Relaxed structures: VMn

Films of VMn with (110) faces were cut to different thicknesses. Each has the bulk's composition, and bare surfaces. The in-plane lattice was held at the bulk's, and all atoms relaxed.

The (110) surface of VMn (Pm-3m), 4.0 Å film, relaxed in LDA (VASP) (doubtful):
4
Lattice="3.9768 0 0 0 2.812 0 0 0 14.9894" pbc="T T F"
V 0 1.406 6.539
Mn 1.988 0 6.657
Mn 0 0 8.333
V 1.988 1.406 8.45

The (110) surface of VMn (Pm-3m), 6.0 Å film, relaxed in LDA (VASP) (doubtful):
6
Lattice="3.9768 0 0 0 2.812 0 0 0 16.9789" pbc="T T F"
V 0 1.406 6.513
Mn 1.988 0 6.611
Mn 0 0 8.489
V 1.988 1.406 8.489
Mn 1.988 0 10.368
V 0 1.406 10.466

The (110) surface of VMn (Pm-3m), 8.0 Å film, relaxed in LDA (VASP) (doubtful):
8
Lattice="3.9768 0 0 0 2.812 0 0 0 18.9683" pbc="T T F"
V 0 1.406 6.506
Mn 1.988 0 6.629
Mn 0 0 8.487
V 1.988 1.406 8.472
Mn 1.988 0 10.481
V 0 1.406 10.496
Mn 0 0 12.34
V 1.988 1.406 12.462

The (110) surface of VMn (Pm-3m), 9.9 Å film, relaxed in LDA (VASP) (doubtful):
10
Lattice="3.9768 0 0 0 2.812 0 0 0 20.9578" pbc="T T F"
V 0 1.406 6.511
Mn 1.988 0 6.637
Mn 0 0 8.488
V 1.988 1.406 8.474
Mn 1.988 0 10.479
V 0 1.406 10.479
Mn 0 0 12.47
V 1.988 1.406 12.484
Mn 1.988 0 14.321
V 0 1.406 14.446
